Relaxed structures: Sr3In

In Sr3In, a fraction x of the Sr atoms was replaced by La. Every composition used one cell of 4 atoms with 3 of these sites, and the atoms and the lattice relaxed.

La3In (Fm-3m), unstable to distortion according to a learned potential, relaxed in PBE (Quantum ESPRESSO):
{"group": "Fm-3m", "cell": {"a": 8.079}, "sites": [["In", "4a", 0, 0, 0], ["La", "4b", 0, 0, 0.5], ["La", "8c", 0.25, 0.25, 0.25]]}
